Relaxed structures: Rh

A uniaxial stress strained pure Rh along [11-20]. Positive strain is tensile. The atoms and the rest of the lattice relaxed, so that the only stress is the imposed one.

Rh (P63/mmc), +0.8% uniaxial strain along [11-20], relaxed in PBE (VASP):
{"group": "Cmcm", "cell": {"a": 2.746, "b": 4.708, "c": 4.375}, "sites": [["Rh", "4c", 0, 0.3328, 0.75]]}

Rh (P63/mmc), +1.6% uniaxial strain along [11-20], relaxed in PBE (VASP):
{"group": "Cmcm", "cell": {"a": 2.768, "b": 4.698, "c": 4.365}, "sites": [["Rh", "4c", 0, 0.3322, 0.75]]}

Rh (P63/mmc), +2.4% uniaxial strain along [11-20], relaxed in PBE (VASP):
{"group": "Cmcm", "cell": {"a": 2.79, "b": 4.687, "c": 4.355}, "sites": [["Rh", "4c", 0, 0.3316, 0.75]]}

Rh (P63/mmc), +2.4% uniaxial strain along [11-20], other dimensions held, relaxed in PBE (VASP):
{"group": "Cmcm", "cell": {"a": 2.79, "b": 4.718, "c": 4.385}, "sites": [["Rh", "4c", 0, 0.332, 0.75]]}
